Relaxed structures: CeO2

In CeO2, every Ce atom was replaced by Zr or Hf. Each began in the structure of CeO2, and the atoms and the lattice relaxed within its symmetry.

ZrO2 (Fm-3m), held on the lattice of CeO2, relaxed in PBE (VASP):
{"group": "Fm-3m", "cell": {"a": 5.464}, "sites": [["O", "8c", 0.25, 0.25, 0.25], ["Zr", "4a", 0, 0, 0]]}
